Relaxed structures: Pb2ZnTe3

Hydrostatic pressure was applied to Pb2ZnTe3. The atoms and the lattice relaxed at each pressure.

Pb2ZnTe3 (I4/mmm), at 0.5 GPa, relaxed in r2SCAN (VASP):
{"group": "I4/mmm", "cell": {"a": 4.518, "c": 18.396}, "sites": [["Pb", "4e", 0, 0, 0.1654], ["Te", "2a", 0, 0, 0], ["Te", "4e", 0, 0, 0.352], ["Zn", "2b", 0, 0, 0.5]]}

Pb2ZnTe3 (I4/mmm), at 0.5 GPa, relaxed in PBE (VASP):
{"group": "I4/mmm", "cell": {"a": 4.536, "c": 18.514}, "sites": [["Pb", "4e", 0, 0, 0.1663], ["Te", "2a", 0, 0, 0], ["Te", "4e", 0, 0, 0.3513], ["Zn", "2b", 0, 0, 0.5]]}

Pb2ZnTe3 (I4/mmm), at 1 GPa, relaxed in r2SCAN (VASP):
{"group": "I4/mmm", "cell": {"a": 4.498, "c": 18.334}, "sites": [["Pb", "4e", 0, 0, 0.1659], ["Te", "2a", 0, 0, 0], ["Te", "4e", 0, 0, 0.3517], ["Zn", "2b", 0, 0, 0.5]]}

Pb2ZnTe3 (I4/mmm), at 1 GPa, relaxed in PBE (VASP):
{"group": "I4/mmm", "cell": {"a": 4.515, "c": 18.45}, "sites": [["Pb", "4e", 0, 0, 0.1668], ["Te", "2a", 0, 0, 0], ["Te", "4e", 0, 0, 0.351], ["Zn", "2b", 0, 0, 0.5]]}

Pb2ZnTe3 (I4/mmm), at 2 GPa, relaxed in r2SCAN (VASP):
{"group": "I4/mmm", "cell": {"a": 4.463, "c": 18.224}, "sites": [["Pb", "4e", 0, 0, 0.1669], ["Te", "2a", 0, 0, 0], ["Te", "4e", 0, 0, 0.3512], ["Zn", "2b", 0, 0, 0.5]]}

Pb2ZnTe3 (I4/mmm), at 2 GPa, relaxed in PBE (VASP):
{"group": "I4/mmm", "cell": {"a": 4.477, "c": 18.333}, "sites": [["Pb", "4e", 0, 0, 0.1677], ["Te", "2a", 0, 0, 0], ["Te", "4e", 0, 0, 0.3507], ["Zn", "2b", 0, 0, 0.5]]}
